Relaxed structures: CsVI3

Films of CsVI3 with (10-10) faces were cut to different thicknesses. Each has the bulk's composition, and bare surfaces. The in-plane lattice was held at the bulk's, and all atoms relaxed.

CsVI3 (P63/mmc), spin-polarized, not the ground state, relaxed in r2SCAN+D3(BJ)-ATM:
{"group": "P6_3/mmc", "cell": {"a": 8.125, "c": 6.874}, "sites": [["Cs", "2c", "1/3", "2/3", 0.25], ["I", "6h", 0.1622, 0.3244, 0.75], ["V", "2a", 0, 0, 0]]}

The (10-10) surface of CsVI3 (P63/mmc), 6.9 Å film, spin-polarized, not the ground state, relaxed in HSE06:
10
Lattice="8.2771 0 0 0 7.0055 0 0 0 17.6107" pbc="T T F"
I 4.139 1.751 6.554
Cs 0 1.751 6.839
I 2.173 5.254 7.611
I 6.104 5.254 7.611
V 4.139 0 8.805
V 4.139 3.503 8.805
I 2.173 1.751 10
I 6.104 1.751 10
Cs 0 5.254 10.772
I 4.139 5.254 11.056

The (10-10) surface of CsVI3 (P63/mmc), 6.9 Å film, spin-polarized, not the ground state, relaxed in PBEsol:
10
Lattice="7.9859 0 0 0 6.7803 0 0 0 17.6107" pbc="T T F"
I 3.993 1.695 6.595
Cs 0 1.695 6.875
I 2.077 5.085 7.624
I 5.909 5.085 7.624
V 3.993 0 8.805
V 3.993 3.39 8.805
I 2.077 1.695 9.987
I 5.909 1.695 9.987
Cs 0 5.085 10.736
I 3.993 5.085 11.016

The (10-10) surface of CsVI3 (P63/mmc), 6.9 Å film, spin-polarized, not the ground state, relaxed in r2SCAN:
10
Lattice="8.2164 0 0 0 6.9429 0 0 0 17.6107" pbc="T T F"
I 4.108 1.736 6.543
Cs 0 1.736 6.822
I 2.137 5.207 7.603
I 6.079 5.207 7.603
V 4.108 0 8.805
V 4.108 3.471 8.805
I 2.137 1.736 10.008
I 6.079 1.736 10.008
Cs 0 5.207 10.789
I 4.108 5.207 11.068

The (10-10) surface of CsVI3 (P63/mmc), 6.9 Å film, spin-polarized, not the ground state, relaxed in r2SCAN+D3(BJ)-ATM:
10
Lattice="8.1235 0 0 0 6.8744 0 0 0 17.6107" pbc="T T F"
I 4.062 1.719 6.537
Cs 0 1.719 6.809
I 2.092 5.156 7.601
I 6.032 5.156 7.601
V 4.062 0 8.805
V 4.062 3.437 8.805
I 2.092 1.719 10.01
I 6.032 1.719 10.01
Cs 0 5.156 10.802
I 4.062 5.156 11.074

The (10-10) surface of CsVI3 (P63/mmc), 13.8 Å film, spin-polarized, not the ground state, relaxed in HSE06:
20
Lattice="8.2771 0 0 0 7.0055 0 0 0 24.5268" pbc="T T F"
I 4.139 1.751 6.397
Cs 0 1.751 6.713
I 2.149 5.254 7.517
I 6.128 5.254 7.517
V 4.139 3.51 8.641
V 4.139 6.998 8.641
I 2.195 1.751 9.847
I 6.082 1.751 9.847
I 4.139 5.254 10.921
Cs 0 5.254 11.035
Cs 4.139 1.751 13.492
I 0 1.751 13.605
I 1.944 5.254 14.68
I 6.333 5.254 14.68
V 0 0.007 15.886
V 0 3.496 15.886
I 1.99 1.751 17.009
I 6.288 1.751 17.009
Cs 4.139 5.254 17.814
I 0 5.254 18.13

The (10-10) surface of CsVI3 (P63/mmc), 13.8 Å film, spin-polarized, not the ground state, relaxed in PBEsol:
20
Lattice="7.9859 0 0 0 6.7803 0 0 0 24.5268" pbc="T T F"
I 3.993 1.695 6.567
Cs 0 1.695 6.865
I 2.05 5.085 7.657
I 5.936 5.085 7.657
V 3.993 3.396 8.769
V 3.993 6.775 8.769
I 2.091 1.695 9.955
I 5.895 1.695 9.955
I 3.993 5.085 11.007
Cs 0 5.085 11.069
I 0 1.695 13.52
Cs 3.993 1.695 13.458
I 1.902 5.085 14.572
I 6.084 5.085 14.572
V 0 0.006 15.758
V 0 3.385 15.758
I 1.943 1.695 16.87
I 6.043 1.695 16.87
Cs 3.993 5.085 17.662
I 0 5.085 17.96

The (10-10) surface of CsVI3 (P63/mmc), 13.8 Å film, spin-polarized, not the ground state, relaxed in r2SCAN:
20
Lattice="8.2164 0 0 0 6.9429 0 0 0 24.5268" pbc="T T F"
I 4.108 1.736 6.413
Cs 0 1.736 6.72
I 2.113 5.207 7.536
I 6.104 5.207 7.536
V 4.108 3.478 8.667
V 4.108 6.936 8.667
I 2.156 1.736 9.88
I 6.061 1.736 9.88
I 4.108 5.207 10.96
Cs 0 5.207 11.05
Cs 4.108 1.736 13.476
I 0 1.736 13.567
I 1.953 5.207 14.647
I 6.264 5.207 14.647
V 0 0.006 15.86
V 0 3.465 15.86
I 1.996 1.736 16.991
I 6.221 1.736 16.991
Cs 4.108 5.207 17.807
I 0 5.207 18.114

The (10-10) surface of CsVI3 (P63/mmc), 13.8 Å film, spin-polarized, not the ground state, relaxed in r2SCAN+D3(BJ)-ATM:
20
Lattice="8.1235 0 0 0 6.8744 0 0 0 24.5268" pbc="T T F"
I 4.062 1.719 6.442
Cs 0 1.719 6.742
I 2.068 5.156 7.57
I 6.056 5.156 7.57
V 4.062 3.443 8.704
V 4.062 6.869 8.704
I 2.11 1.719 9.916
I 6.014 1.719 9.916
I 4.062 5.156 10.997
Cs 0 5.156 11.064
I 0 1.719 13.53
Cs 4.062 1.719 13.462
I 1.952 5.156 14.61
I 6.171 5.156 14.61
V 0 0.006 15.823
V 0 3.432 15.823
I 1.994 1.719 16.957
I 6.13 1.719 16.957
Cs 4.062 5.156 17.785
I 0 5.156 18.085

The (10-10) surface of CsVI3 (P63/mmc), 20.7 Å film, spin-polarized, not the ground state, relaxed in HSE06:
30
Lattice="8.2771 0 0 0 7.0055 0 0 0 31.4428" pbc="T T F"
I 4.139 1.751 6.277
Cs 0 1.751 6.592
I 2.149 5.254 7.4
I 6.129 5.254 7.4
V 4.139 3.511 8.52
V 4.139 6.998 8.52
I 2.196 1.751 9.725
I 6.081 1.751 9.725
I 4.139 5.254 10.802
Cs 0 5.254 10.932
Cs 4.139 1.751 13.355
I 0 1.751 13.451
I 1.966 5.254 14.583
I 6.311 5.254 14.583
V 0 0 15.721
V 0 3.503 15.721
I 1.966 1.751 16.86
I 6.311 1.751 16.86
I 0 5.254 17.992
Cs 4.139 5.254 18.088
Cs 0 1.751 20.511
I 4.139 1.751 20.641
I 2.196 5.254 21.718
I 6.081 5.254 21.718
V 4.139 0.008 22.923
V 4.139 3.495 22.923
I 2.149 1.751 24.043
I 6.129 1.751 24.043
Cs 0 5.254 24.851
I 4.139 5.254 25.165

The (10-10) surface of CsVI3 (P63/mmc), 20.7 Å film, spin-polarized, not the ground state, relaxed in PBEsol:
30
Lattice="7.9859 0 0 0 6.7803 0 0 0 31.4428" pbc="T T F"
I 3.993 1.695 6.565
Cs 0 1.695 6.862
I 2.048 5.085 7.658
I 5.937 5.085 7.658
V 3.993 3.396 8.767
V 3.993 6.774 8.767
I 2.091 1.695 9.951
I 5.895 1.695 9.951
I 3.993 5.085 11.006
Cs 0 5.085 11.09
Cs 3.993 1.695 13.442
I 0 1.695 13.495
I 1.928 5.085 14.601
I 6.058 5.085 14.601
V 0 0 15.721
V 0 3.39 15.721
I 1.928 1.695 16.842
I 6.058 1.695 16.842
I 0 5.085 17.948
Cs 3.993 5.085 18.001
Cs 0 1.695 20.353
I 3.993 1.695 20.437
I 2.091 5.085 21.492
I 5.895 5.085 21.492
V 3.993 0.006 22.676
V 3.993 3.384 22.676
I 2.048 1.695 23.784
I 5.937 1.695 23.784
Cs 0 5.085 24.581
I 3.993 5.085 24.878

The (10-10) surface of CsVI3 (P63/mmc), 20.7 Å film, spin-polarized, not the ground state, relaxed in r2SCAN:
30
Lattice="8.2164 0 0 0 6.9429 0 0 0 31.4428" pbc="T T F"
I 4.108 1.736 6.316
Cs 0 1.736 6.622
I 2.112 5.207 7.442
I 6.105 5.207 7.442
V 4.108 3.478 8.571
V 4.108 6.936 8.571
I 2.156 1.736 9.782
I 6.06 1.736 9.782
I 4.108 5.207 10.865
Cs 0 5.207 10.971
I 0 1.736 13.44
Cs 4.108 1.736 13.37
I 1.976 5.207 14.576
I 6.24 5.207 14.576
V 0 0 15.721
V 0 3.471 15.721
I 1.976 1.736 16.867
I 6.24 1.736 16.867
I 0 5.207 18.003
Cs 4.108 5.207 18.073
Cs 0 1.736 20.471
I 4.108 1.736 20.578
I 2.156 5.207 21.661
I 6.06 5.207 21.661
V 4.108 0.007 22.872
V 4.108 3.464 22.872
I 2.112 1.736 24.001
I 6.105 1.736 24.001
Cs 0 5.207 24.82
I 4.108 5.207 25.127

The (10-10) surface of CsVI3 (P63/mmc), 20.7 Å film, spin-polarized, not the ground state, relaxed in r2SCAN+D3(BJ)-ATM:
30
Lattice="8.1235 0 0 0 6.8744 0 0 0 31.4428" pbc="T T F"
I 4.062 1.719 6.371
Cs 0 1.719 6.666
I 2.066 5.156 7.502
I 6.058 5.156 7.502
V 4.062 3.443 8.633
V 4.062 6.868 8.633
I 2.109 1.719 9.845
I 6.014 1.719 9.845
I 4.062 5.156 10.929
Cs 0 5.156 11.013
I 0 1.719 13.439
Cs 4.062 1.719 13.389
I 1.977 5.156 14.575
I 6.147 5.156 14.575
V 0 0 15.721
V 0 3.437 15.721
I 1.977 1.719 16.868
I 6.147 1.719 16.868
I 0 5.156 18.004
Cs 4.062 5.156 18.054
Cs 0 1.719 20.43
I 4.062 1.719 20.514
I 2.109 5.156 21.598
I 6.014 5.156 21.598
V 4.062 0.006 22.809
V 4.062 3.431 22.809
I 2.066 1.719 23.94
I 6.058 1.719 23.94
Cs 0 5.156 24.777
I 4.062 5.156 25.072
